Relaxed structures: Zn2SeTe

In Zn2SeTe, one Zn atom in 14 (next to 1 Se and 3 Te) was replaced by Cd or In. All runs used one cell of 28 atoms, in which the atoms and the lattice relaxed.

Cd substituting for Zn (next to 1 Se and 3 Te) in Zn2SeTe (R3m), 1 in 14, relaxed in PBE (VASP):
{"group": "R3", "cell": {"a": 11.221, "c": 20.772}, "sites": [["Cd", "3a", 0, 0, 0.0054], ["Se", "3a", 0, 0, 0.133], ["Se", "9b", 0.0478, 0.8099, 0.7919], ["Se", "9b", 0.1442, 0.4286, 0.1245], ["Te", "3a", 0, 0, 0.6242], ["Te", "9b", 0.0449, 0.807, 0.292], ["Te", "9b", 0.1334, 0.4159, 0.6217], ["Zn", "3a", 0, 0, 0.4949], ["Zn", "9b", 0.0452, 0.8096, 0.6723], ["Zn", "9b", 0.0478, 0.8078, 0.1633], ["Zn", "9b", 0.1417, 0.4269, 0.4935], ["Zn", "9b", 0.1425, 0.4311, 0.0049]]}

In substituting for Zn (next to 1 Se and 3 Te) in Zn2SeTe (R3m), 1 in 14, relaxed in PBE (VASP):
{"group": "R3", "cell": {"a": 11.275, "c": 20.878}, "sites": [["In", "3a", 0, 0, 0.9942], ["Se", "3a", 0, 0, 0.8664], ["Se", "9b", 0.0485, 0.2373, 0.5416], ["Se", "9b", 0.1435, 0.7147, 0.8743], ["Te", "3a", 0, 0, 0.3758], ["Te", "9b", 0.0509, 0.2526, 0.0453], ["Te", "9b", 0.1412, 0.7129, 0.3748], ["Zn", "3a", 0, 0, 0.5059], ["Zn", "9b", 0.0459, 0.2336, 0.6603], ["Zn", "9b", 0.0484, 0.2394, 0.1757], ["Zn", "9b", 0.1391, 0.7155, 0.5041], ["Zn", "9b", 0.1424, 0.7097, 0.9932]]}
